Relaxed structures: Ga4Se3S

In Ga4Se3S, one S atom in 4 was replaced by N or As. All runs used one cell of 32 atoms, in which the atoms and the lattice relaxed.

N substituting for S in Ga4Se3S (P3m1), 1 in 4, spin-polarized, relaxed in PBE+D3(BJ) (VASP):
{"group": "P3m1", "cell": {"a": 7.422, "c": 15.369}, "sites": [["Ga", "1a", 0, 0, 0.4244], ["Ga", "1a", 0, 0, 0.5833], ["Ga", "1c", "2/3", "1/3", 0.0704], ["Ga", "1c", "2/3", "1/3", 0.9112], ["Ga", "3d", 0.1461, 0.2923, 0.9085], ["Ga", "3d", 0.1649, 0.3297, 0.069], ["Ga", "3d", 0.5005, 0.0009, 0.4252], ["Ga", "3d", 0.5006, 0.0012, 0.5842], ["N", "1a", 0, 0, 0.8718], ["S", "3d", 0.0009, 0.5005, 0.8508], ["Se", "1a", 0, 0, 0.151], ["Se", "1b", "1/3", "2/3", 0.3474], ["Se", "1b", "1/3", "2/3", 0.6608], ["Se", "3d", 0.0017, 0.5008, 0.147], ["Se", "3d", 0.3319, 0.166, 0.6622], ["Se", "3d", 0.3337, 0.1668, 0.3463]]}

As substituting for S in Ga4Se3S (P3m1), 1 in 4, spin-polarized, relaxed in PBE+D3(BJ) (VASP):
{"group": "P3m1", "cell": {"a": 7.524, "c": 15.442}, "sites": [["As", "1a", 0, 0, 0.8361], ["Ga", "1a", 0, 0, 0.4236], ["Ga", "1a", 0, 0, 0.5819], ["Ga", "1c", "2/3", "1/3", 0.0753], ["Ga", "1c", "2/3", "1/3", 0.9167], ["Ga", "3d", 0.1625, 0.325, 0.9128], ["Ga", "3d", 0.1668, 0.3337, 0.0724], ["Ga", "3d", 0.5, 0, 0.5828], ["Ga", "3d", 0.5001, 0.0002, 0.4243], ["S", "3d", 0.0006, 0.5003, 0.8547], ["Se", "1a", 0, 0, 0.1492], ["Se", "1b", "1/3", "2/3", 0.3481], ["Se", "1b", "1/3", "2/3", 0.659], ["Se", "3d", 0.0011, 0.5006, 0.1501], ["Se", "3d", 0.3325, 0.1663, 0.6587], ["Se", "3d", 0.3338, 0.1669, 0.3475]]}
